Crystal record: PbHg2Se2Te (P3m1)

PbHg2Se2Te was built from PbSn2Se2Te (P3m1; itself made from PbSn2Se3 by substitution) by replacing Sn by Hg.

We optimised the atoms and lattice with plane-wave r2SCAN in VASP, keeping the symmetry. For comparison we relaxed it with PBEsol (VASP), the machine-learned potential PET-OMAD-S and SCAN+rVV10 (VASP).

Computing times, on virtual CPUs of a shared Intel Xeon server
Method | k-points | One run
r2SCAN (VASP) | 10×10×4 | not given
r2SCAN (GPAW) | 10×10×4 | 2 min on 8 CPUs
PBEsol (VASP) | 10×10×4 | not given
rSCAN (GPAW) | 10×10×4 | 4.1 min on 6 CPUs
SCAN+rVV10 (VASP) | 10×10×4 | not given
HSE06 (VASP) | 6×6×2 | not given
PET-OMAD-S | n/a | under 1 s on 1 CPU
One run is the wall time to compute the 6-atom cell from scratch, at fixed geometry with those k-points, plus any analysis of its bands, orbitals and charges, which differs between methods.

A machine-learned potential finds that this structure, once disturbed, distorts and gains at least 114 meV per atom. SCAN+rVV10 is the meta-GGA SCAN with nonlocal correlation for dispersion forces. The density of states is a broadened average over interpolated bands, and can be 20% or more from the value at the Fermi level itself.

data_PbHg2Se2Te
_symmetry_space_group_name_H-M 'P3m1'
_symmetry_Int_Tables_number 156
_cell_length_a 4.256
_cell_length_b 4.256
_cell_length_c 10.33
_cell_angle_alpha 90
_cell_angle_beta 90
_cell_angle_gamma 120
loop_
_atom_site_label
_atom_site_fract_x
_atom_site_fract_y
_atom_site_fract_z
Se1 0.6667 0.3333 0.186
Se2 0.3333 0.6667 0.4924
Hg1 0.6667 0.3333 0.6455
Hg2 0 0 0.3426
Te1 0 0 0.8186
Pb1 0.3333 0.6667 0.0148

At 0 K, PET-OMAD-S finds it unstable, with imaginary vibration at the zone centre (down to 53i cm⁻¹).

Method | Formation energy (eV/atom) | Volume per atom (Å³) | Density of states at E_F (states/eV per atom)
r2SCAN | −0.232 | 27.00 | 0.21
PBEsol | −0.193 | 25.97 | 0.26
PET-OMAD-S | −0.191 | 25.89 | n/a
SCAN+rVV10 | −0.169 | 26.23 | 0.24

It has no band gap in r2SCAN.